Computed properties of ScPt2Hg (P4/mmm)

ScPt2Hg was modelled from ScPt2Ag (P4/mmm) by replacing Ag by Hg.

Method
We optimised the atoms and lattice with plane-wave r2SCAN in VASP, keeping the symmetry. We then ran the hybrid HSE06 (VASP) and all-electron WC+SOC (FLEUR) on the result. For comparison we relaxed it with PBEsol (VASP).

Computing times, on virtual CPUs of a shared Intel Xeon server
Method | k-points | One run
r2SCAN (VASP) | 10×10×11 | not given
r2SCAN (GPAW) | 10×10×11 | 2.8 min on 6 CPUs
PBEsol (VASP) | 10×10×11 | not given
WC+SOC (FLEUR) | 10×10×11 | not given
r2SCAN+SOC (VASP) | 10×10×11 | not given
r2SCAN-L (VASP) | 10×10×11 | not given
HSE06 (VASP) | 8×8×10 | not given
HSE12s (VASP) | 8×8×10 | not given
One run is the wall time to compute the 4-atom cell from scratch, at fixed geometry with those k-points, plus any analysis of its bands, orbitals and charges, which differs between methods. HSE06 (VASP) takes its exact exchange from every second k-point along each axis.

The Fermi velocity is from interpolated bands, which at times puts it 10 to 20% too low. HSE06 tends to make a metal's bands too wide and its moments too large, so a GGA is often nearer to measurement. The density of states is a broadened average over interpolated bands, and can be 20% or more from the value at the Fermi level itself.

Structure
The crystal is tetragonal, P4/mmm (No. 123), with a = 4.187 Å, c = 3.972 Å. Its sites are Sc 1a (0, 0, 0); Hg 1c (1/2, 1/2, 0); Pt 2e (0, 1/2, 1/2).

Stability
At 0 K, PBEsol finds no imaginary vibration at the zone centre, though the machine-learned potential PET-MAD-S 1.6 finds a vibration that is very soft or unstable.

Properties
Formation energy (eV/atom): r2SCAN gives −0.733, PBEsol gives −0.708
Volume per atom (Å³): r2SCAN gives 17.41, PBEsol gives 16.97
Bulk modulus (GPa): r2SCAN gives 164, PBEsol gives 172
Density of states at E_F (states/eV per atom): r2SCAN gives 0.44, HSE06 gives 0.33, PBEsol gives 0.49, WC+SOC gives 0.53
Shear modulus (GPa): r2SCAN gives 44, PBEsol gives 48
Debye temperature from elasticity (K): r2SCAN gives 222, PBEsol gives 229
Highest phonon at Γ (cm⁻¹): PBEsol gives 217
Mean Fermi velocity (10⁵ m/s): r2SCAN gives 5.5, HSE06 gives 7.4, PBEsol gives 4.9, WC+SOC gives 4.6

It has no band gap in r2SCAN. It has none in HSE06 or HSE12s either.